Pt2GeSi (P21)

This crystal was derived from Ni2GeSi (P21; itself made from CoSi by substitution) by replacing Ni by Pt.

Structure relaxed by LDA in the program VASP. Relaxed separately: the machine-learned potential PET-OMat-S.

Computing times, on virtual CPUs of a shared server
Method | k-points | One run
LDA (VASP) | 8×8×8 | 3.9 min on 2 CPUs
r2SCAN (VASP) | 8×8×8 | 6.1 min on 6 CPUs
PET-OMat-S | n/a | under 1 s on 1 CPU
One run is the wall time to compute the 8-atom cell from scratch, at fixed geometry with those k-points, plus any analysis of its bands, orbitals and charges, which differs between methods.

The cell's proportions changed by 58% as it relaxed. The density of states is a broadened average over interpolated bands, and can be 20% or more from the value at the Fermi level itself.

Property | LDA | PET-OMat-S
Formation energy (eV/atom) | −0.457 | −0.431
Volume per atom (Å³) | 15.27 | 16.01
Bulk modulus (GPa) | n/a | 157
Density of states at E_F (states/eV per atom) | 0.30 | n/a

It has no band gap in LDA. Local-orbital PBE in the program CP2K has no result, as its relaxation didn't settle in 14 steps.

At 0 K, PET-OMat-S finds no imaginary vibration in a supercell of 64 atoms.

The crystal is monoclinic (P21). Its primitive cell in extended XYZ format, in Å:
8
Lattice="5.8172 0 1.1029 0 4.6129 0 1.1121 0 4.764" pbc="T T T"
Si 2.728 3.048 4.404
Si 4.201 0.741 1.463
Pt 4.933 3.01 1.313
Pt 4.6 1.595 3.906
Pt 2.329 3.902 1.961
Pt 1.997 0.704 4.554
Ge 1.347 1.572 2.207
Ge 5.583 3.879 3.66